Cubic Ca6SnGeO2 from first principles

Ca6SnGeO2 was derived from Ca3SnO (Pm-3m) by replacing 50% of the Sn by Ge in an ordered pattern.

How was it computed?
Structure relaxed by PBEsol in the program VASP. Also run on that structure: the hybrid r2SCANh (VASP). Relaxed separately: the machine-learned potential SevenNet-0 and TPSS (VASP).

Computing times, on virtual CPUs of a shared server
Method | k-points | One run
PBEsol (VASP) | 5×5×5 | 4.3 min on 1 CPU
TPSS (VASP) | 5×5×5 | 2.8 min on 4 CPUs
r2SCANh (VASP) | 3×3×3 | 11 min on 6 CPUs
SevenNet-0 | n/a | under 1 s on 1 CPU
One run is the wall time to compute the 10-atom cell from scratch, at fixed geometry with those k-points, plus any analysis of its bands, orbitals and charges, which differs between methods.

Where are the atoms?
The crystal is cubic (Fm-3m). Its primitive cell in POSCAR format:
Ca6SnGeO2
1.0
4.7301 0 4.7301
0 4.7301 4.7301
0 -4.7301 4.7301
O Ca Ge Sn
2 6 1 1
Direct
0.5 0.25 0.75
0.5 0.75 0.25
0.5 0 0
0.5 0.5 0.5
0 0.5 0
0 0 0.5
0.5 0 0.5
0.5 0.5 0
0 0 0
0 0.5 0.5

What does the calculation predict?
Property | PBEsol | r2SCANh | SevenNet-0 | TPSS
Band gap (eV) | 0.00 | 0.54 | n/a | 0.00
Formation energy (eV/atom) | −1.672 | n/a | −1.633 | n/a
Volume per atom (Å³) | 21.17 | n/a | 22.00 | 21.89
Bulk modulus (GPa) | 62 | n/a | 55 | 58

It has no band gap in PBEsol.

What is known of its stability?
At 0 K, PBEsol finds no imaginary vibration at the zone centre. Its PBEsol energy of mixing from Ca3SnO and Ca3GeO in the Pm-3m structure is +4 meV/atom.